Relaxed structures: Zn3SSeTe

One point defect at a time was put into Zn3SSeTe: S vacancy (site 2 of 2); Se vacancy (site 1 of 2). The perfect cell has 24 atoms. Its lattice was held, and the atoms relaxed.

Zn3SSeTe (Pm), relaxed in HSE06:
{"group": "Pm", "cell": {"a": 7.045, "b": 4.078, "c": 9.967, "beta": 90.25}, "sites": [["S", "1b", 0.5052, 0.5, 0.7562], ["S", "1b", 0.8272, 0.5, 0.4093], ["Se", "1a", 0.6661, 0, 0.0823], ["Se", "1b", 0.1683, 0.5, 0.0844], ["Te", "1a", 0.3386, 0, 0.4215], ["Te", "1a", 0.9958, 0, 0.7462], ["Zn", "1a", 0.3571, 0, 0.6839], ["Zn", "1a", 0.6849, 0, 0.329], ["Zn", "1a", 0.9984, 0, 0.0081], ["Zn", "1b", 0.1447, 0.5, 0.3333], ["Zn", "1b", 0.5039, 0.5, 0.9963], ["Zn", "1b", 0.8099, 0.5, 0.6495]]}

Zn3SSeTe (Pm), relaxed in PBEsol:
{"group": "Pm", "cell": {"a": 6.956, "b": 4.028, "c": 9.841, "beta": 90.26}, "sites": [["S", "1b", 0.5055, 0.5, 0.7563], ["S", "1b", 0.8267, 0.5, 0.409], ["Se", "1a", 0.6659, 0, 0.0822], ["Se", "1b", 0.1685, 0.5, 0.0845], ["Te", "1a", 0.3387, 0, 0.4219], ["Te", "1a", 0.9958, 0, 0.7458], ["Zn", "1a", 0.3579, 0, 0.6846], ["Zn", "1a", 0.6854, 0, 0.3291], ["Zn", "1a", 0.9984, 0, 0.0079], ["Zn", "1b", 0.1442, 0.5, 0.3337], ["Zn", "1b", 0.5039, 0.5, 0.9962], ["Zn", "1b", 0.8091, 0.5, 0.6487]]}

Zn3SSeTe (Pm), relaxed in r2SCAN+rVV10+SOC:
{"group": "Pm", "cell": {"a": 6.967, "b": 4.038, "c": 9.862, "beta": 90.34}, "sites": [["S", "1a", 0.5051, 0, 0.7566], ["S", "1a", 0.8272, 0, 0.4087], ["Se", "1a", 0.1683, 0, 0.0845], ["Se", "1b", 0.6659, 0.5, 0.0822], ["Te", "1b", 0.3393, 0.5, 0.4219], ["Te", "1b", 0.9952, 0.5, 0.7459], ["Zn", "1a", 0.1449, 0, 0.3335], ["Zn", "1a", 0.5037, 0, 0.9965], ["Zn", "1a", 0.8086, 0, 0.6485], ["Zn", "1b", 0.3575, 0.5, 0.6848], ["Zn", "1b", 0.6858, 0.5, 0.3288], ["Zn", "1b", 0.9984, 0.5, 0.0081]]}

A neutral S vacancy (site 2 of 2) in Zn3SSeTe (Pm), 24-atom cell, relaxed in HSE06:
23
Lattice="-7.0452 4.0783 -0.0151 7.0452 4.0783 0.0151 -0.0213 -4.0783 -9.9666" pbc="T T T"
Zn 3.451 -2.039 -9.935
Zn 0.103 0.021 -9.773
Zn 0.103 4.057 -9.773
Se -4.568 -0.105 -9.216
Se 2.477 0.105 -9.201
Se -1.146 -2.039 -9.142
Se -1.169 2.039 -9.069
Zn -1.2 -2.039 -6.667
Zn 2.235 0.049 -6.744
Zn 2.235 4.029 -6.744
Zn -1.071 2.039 -6.594
S -5.929 2.039 -6.08
S 1.198 2.039 -5.874
Te -2.458 0.041 -5.601
Te -2.458 4.037 -5.601
Zn 0.672 6.117 -3.831
Zn 1.443 2.039 -3.496
Zn -2.564 3.895 -2.904
Zn 4.481 4.262 -2.888
Te 0.064 0.043 -2.473
Te 0.064 4.036 -2.473
S 3.539 2.039 -2.363
Zn -3.28 2.039 -0.67

A neutral S vacancy (site 2 of 2) in Zn3SSeTe (Pm), 24-atom cell, relaxed in PBEsol:
23
Lattice="-6.956 4.028 -0.0158 6.956 4.028 0.0158 -0.0223 -4.028 -9.8414" pbc="T T T"
Zn 3.409 -2.014 -9.824
Zn 0.111 0.026 -9.65
Zn 0.111 4.002 -9.65
Se -4.488 -0.122 -9.118
Se 2.468 0.122 -9.102
Se -1.134 -2.014 -9.028
Se -1.159 2.014 -8.952
Zn 2.21 0.053 -6.664
Zn 2.21 3.975 -6.664
Zn -1.062 2.014 -6.504
Zn 5.759 2.014 -6.55
S -5.851 2.014 -6.04
S 1.182 2.014 -5.805
Te -2.434 0.046 -5.502
Te -2.434 3.982 -5.502
Zn 0.63 6.042 -3.815
Zn 1.441 2.014 -3.457
Zn -2.558 3.795 -2.821
Zn 4.398 4.261 -2.805
Te 0.058 0.048 -2.445
Te 0.058 3.98 -2.445
S 3.508 2.014 -2.338
Zn -3.22 2.014 -0.691

A neutral S vacancy (site 2 of 2) in Zn3SSeTe (Pm), 24-atom cell, relaxed in r2SCAN:
23
Lattice="-7.0008 4.0566 -0.019 7.0008 4.0566 0.019 -0.0268 -4.0566 -9.9082" pbc="T T T"
Zn 3.424 -2.028 -9.874
Zn 0.104 0.023 -9.711
Zn 0.104 4.033 -9.711
Se -4.533 -0.112 -9.172
Se 2.468 0.112 -9.153
Se -1.144 -2.028 -9.089
Se -1.166 2.028 -9.012
Zn 2.214 0.052 -6.708
Zn 2.214 4.004 -6.708
Zn -1.076 2.028 -6.551
Zn 5.791 2.028 -6.604
S -5.902 2.028 -6.067
S 1.181 2.028 -5.841
Te -2.456 0.043 -5.555
Te -2.456 4.013 -5.555
Zn 0.645 6.085 -3.831
Zn 1.443 2.028 -3.476
Zn -2.555 3.852 -2.859
Zn 4.445 4.261 -2.84
Te 0.07 0.04 -2.459
Te 0.07 4.017 -2.459
S 3.524 2.028 -2.342
Zn -3.237 2.028 -0.71

A neutral S vacancy (site 2 of 2) in Zn3SSeTe (Pm), 24-atom cell, relaxed in r2SCAN+rVV10+SOC:
23
Lattice="-6.9673 4.0383 -0.0206 6.9673 4.0383 0.0206 -0.0291 -4.0383 -9.8624" pbc="T T T"
Zn 3.414 -2.019 -9.843
Zn 0.101 0.024 -9.671
Zn 0.101 4.015 -9.671
Se -4.506 -0.116 -9.139
Se 2.461 0.116 -9.118
Se -1.147 -2.019 -9.046
Se -1.164 2.019 -8.971
Zn 2.202 0.054 -6.68
Zn 2.202 3.984 -6.68
Zn 5.754 2.019 -6.565
Zn -1.074 2.019 -6.519
S -5.873 2.019 -6.056
S 1.175 2.019 -5.815
Te -2.45 0.047 -5.518
Te -2.45 3.992 -5.518
Zn 0.64 6.057 -3.82
Zn 1.46 2.019 -3.458
Zn -2.56 3.782 -2.828
Zn 4.407 4.295 -2.807
Te 0.068 0.046 -2.452
Te 0.068 3.993 -2.452
S 3.532 2.019 -2.34
Zn -3.238 2.019 -0.691

A neutral Se vacancy (site 1 of 2) in Zn3SSeTe (Pm), 24-atom cell, relaxed in HSE06:
23
Lattice="-7.0452 4.0783 -0.0151 7.0452 4.0783 0.0151 -0.0213 -4.0783 -9.9666" pbc="T T T"
Zn -0.079 0.382 -9.583
Zn -0.079 3.696 -9.583
Se -1.096 -2.039 -9.12
Se -4.688 -0.04 -9.12
Se 2.357 0.04 -9.105
Zn -0.781 2.039 -7.287
Zn -1.022 -2.039 -6.641
Zn 2.318 -0.009 -6.586
Zn 2.318 4.088 -6.586
Te -2.221 0.129 -5.876
S 1.26 2.039 -5.865
Te -2.221 3.95 -5.876
S -5.801 2.039 -5.845
Zn -5.782 2.039 -3.464
Zn 1.177 2.039 -3.46
Zn -2.501 4.022 -3.231
Zn 4.544 4.135 -3.216
S 3.41 2.039 -2.558
S -3.586 2.039 -2.448
Te -0.042 -0.053 -2.324
Te -0.042 4.132 -2.324
Zn 2.8 2.039 -0.323
Zn -3.404 2.039 -0.049

A neutral Se vacancy (site 1 of 2) in Zn3SSeTe (Pm), 24-atom cell, relaxed in PBEsol:
23
Lattice="-6.956 4.028 -0.0158 6.956 4.028 0.0158 -0.0223 -4.028 -9.8414" pbc="T T T"
Zn -0.093 0.436 -9.428
Zn -0.093 3.592 -9.428
Se -1.059 -2.014 -9.023
Se -4.632 -0.048 -9.003
Se 2.324 0.048 -8.987
Zn -0.757 2.014 -7.231
Zn -1.002 -2.014 -6.573
Zn 2.293 -0.01 -6.497
Zn 2.293 4.038 -6.497
Te -2.173 0.139 -5.812
S -5.725 2.014 -5.775
S 1.239 2.014 -5.792
Te -2.173 3.889 -5.812
Zn -5.717 2.014 -3.426
Zn 1.148 2.014 -3.407
Zn -2.473 3.969 -3.191
Zn 4.483 4.087 -3.175
S 3.365 2.014 -2.549
S -3.55 2.014 -2.42
Te -0.048 -0.059 -2.271
Te -0.048 4.087 -2.271
Zn 2.736 2.014 -0.337
Zn -3.347 2.014 -0.05

A neutral Se vacancy (site 1 of 2) in Zn3SSeTe (Pm), 24-atom cell, relaxed in r2SCAN:
23
Lattice="-7.0008 4.0566 -0.019 7.0008 4.0566 0.019 -0.0268 -4.0566 -9.9082" pbc="T T T"
Zn -0.091 0.411 -9.504
Zn -0.091 3.645 -9.504
Se -1.086 -2.028 -9.069
Se -4.661 -0.04 -9.068
Se 2.34 0.04 -9.049
Zn -0.773 2.028 -7.284
Zn -1.015 -2.028 -6.606
Zn 2.303 -0.008 -6.542
Zn 2.303 4.065 -6.542
Te -2.201 0.132 -5.848
S -5.765 2.028 -5.816
S 1.245 2.028 -5.833
Te -2.201 3.925 -5.848
Zn -5.753 2.028 -3.449
Zn 1.161 2.028 -3.436
Zn -2.489 3.997 -3.214
Zn 4.512 4.116 -3.195
S 3.386 2.028 -2.551
S -3.57 2.028 -2.435
Te -0.048 -0.056 -2.299
Te -0.048 4.112 -2.299
Zn 2.771 2.028 -0.328
Zn -3.375 2.028 -0.049

A neutral Se vacancy (site 1 of 2) in Zn3SSeTe (Pm), 24-atom cell, relaxed in r2SCAN+rVV10+SOC:
23
Lattice="-6.9673 4.0383 -0.0206 6.9673 4.0383 0.0206 -0.0291 -4.0383 -9.8624" pbc="T T T"
Zn -0.102 0.447 -9.453
Zn -0.102 3.592 -9.453
Se -1.063 -2.019 -9.039
Se -4.642 -0.046 -9.028
Se 2.326 0.046 -9.007
Zn -0.781 2.019 -7.249
Zn -1.003 -2.019 -6.588
Zn 2.29 -0.006 -6.514
Zn 2.29 4.044 -6.514
Te -2.187 0.131 -5.824
S -5.734 2.019 -5.793
S 1.233 2.019 -5.804
Te -2.187 3.907 -5.824
Zn -5.727 2.019 -3.439
Zn 1.149 2.019 -3.417
Zn -2.481 3.979 -3.198
Zn 4.486 4.098 -3.177
S 3.37 2.019 -2.544
S -3.556 2.019 -2.423
Te -0.05 -0.058 -2.281
Te -0.05 4.097 -2.281
Zn 2.754 2.019 -0.324
Zn -3.344 2.019 -0.045
